Relaxed structures: KYPt2Sb2

In KYPt2Sb2, every Sb atom was replaced by P, As or Bi. Each began in the structure of KYPt2Sb2, and the atoms and the lattice relaxed within its symmetry.

KYPt2As2 (Pmm2), held on the lattice of KYPt2Sb2, relaxed in PBE (VASP):
{"group": "Pmm2", "cell": {"a": 3.777, "b": 4.742, "c": 8.188}, "sites": [["As", "1c", 0.5, 0, 0.7125], ["As", "1d", 0.5, 0.5, 0.1615], ["K", "1b", 0, 0.5, 0.5082], ["Pt", "1c", 0.5, 0, 0.2589], ["Pt", "1d", 0.5, 0.5, 0.8624], ["Y", "1a", 0, 0, 0.9965]]}
